Relaxed structures: Ba2InO4

Films of Ba2InO4 with (001) faces were cut to different thicknesses. Each has the bulk's composition, and bare surfaces. Indices refer to the conventional cell of the ordered crystal (I4/mmm). The in-plane lattice was held at the bulk's, and all atoms relaxed.

The (001) surface of Ba2InO4 (I4/mmm), 6.6 Å film, relaxed in r2SCAN (VASP):
7
Lattice="4.2277 0 0 0 4.2277 0 0 0 17.2893" pbc="T T F"
O 2.114 2.114 6.515
Ba 0 0 6.757
O 2.114 0 8.645
O 0 2.114 8.645
In 2.114 2.114 8.645
Ba 0 0 10.532
O 2.114 2.114 10.774

The (001) surface of Ba2InO4 (I4/mmm), 6.6 Å film, relaxed in PBEsol (GPAW):
7
Lattice="4.2076 0 0 0 4.2076 0 0 0 17.2893" pbc="T T F"
O 2.104 2.104 6.523
Ba 0 0 6.773
O 2.104 0 8.645
O 0 2.104 8.645
In 2.104 2.104 8.645
Ba 0 0 10.516
O 2.104 2.104 10.766

The (001) surface of Ba2InO4 (I4/mmm), 13.2 Å film, relaxed in r2SCAN (VASP):
14
Lattice="4.2277 0 0 0 4.2277 0 0 0 23.8792" pbc="T T F"
O 2.114 2.114 6.482
Ba 0 0 6.734
O 2.114 0 8.579
O 0 2.114 8.579
In 2.114 2.114 8.628
Ba 0 0 10.534
O 2.114 2.114 10.777
O 0 0 13.103
Ba 2.114 2.114 13.346
In 0 0 15.251
O 2.114 0 15.3
O 0 2.114 15.3
Ba 2.114 2.114 17.145
O 0 0 17.398

The (001) surface of Ba2InO4 (I4/mmm), 13.2 Å film, relaxed in PBEsol (GPAW):
14
Lattice="4.2076 0 0 0 4.2076 0 0 0 23.8792" pbc="T T F"
O 2.104 2.104 6.512
Ba 0 0 6.77
O 2.104 0 8.597
O 0 2.104 8.597
In 2.104 2.104 8.649
Ba 0 0 10.538
O 2.104 2.104 10.787
O 0 0 13.092
Ba 2.104 2.104 13.341
In 0 0 15.23
O 2.104 0 15.283
O 0 2.104 15.283
Ba 2.104 2.104 17.11
O 0 0 17.367

The (001) surface of Ba2InO4 (I4/mmm), 19.8 Å film, relaxed in r2SCAN (VASP):
21
Lattice="4.2277 0 0 0 4.2277 0 0 0 30.4691" pbc="T T F"
O 2.114 2.114 6.473
Ba 0 0 6.725
O 2.114 0 8.57
O 0 2.114 8.57
In 2.114 2.114 8.615
Ba 0 0 10.529
O 2.114 2.114 10.758
O 0 0 13.074
Ba 2.114 2.114 13.338
In 0 0 15.235
O 2.114 0 15.235
O 0 2.114 15.235
Ba 2.114 2.114 17.131
O 0 0 17.395
O 2.114 2.114 19.711
Ba 0 0 19.94
O 2.114 0 21.899
O 0 2.114 21.899
In 2.114 2.114 21.854
Ba 0 0 23.744
O 2.114 2.114 23.996

The (001) surface of Ba2InO4 (I4/mmm), 19.8 Å film, relaxed in PBEsol (GPAW):
21
Lattice="4.2076 0 0 0 4.2076 0 0 0 30.4691" pbc="T T F"
O 2.104 2.104 6.497
Ba 0 0 6.756
O 2.104 0 8.58
O 0 2.104 8.58
In 2.104 2.104 8.635
Ba 0 0 10.532
O 2.104 2.104 10.769
O 0 0 13.077
Ba 2.104 2.104 13.343
In 0 0 15.235
O 2.104 0 15.235
O 0 2.104 15.235
Ba 2.104 2.104 17.126
O 0 0 17.392
O 2.104 2.104 19.701
Ba 0 0 19.937
In 2.104 2.104 21.834
O 2.104 0 21.889
O 0 2.104 21.889
Ba 0 0 23.713
O 2.104 2.104 23.972
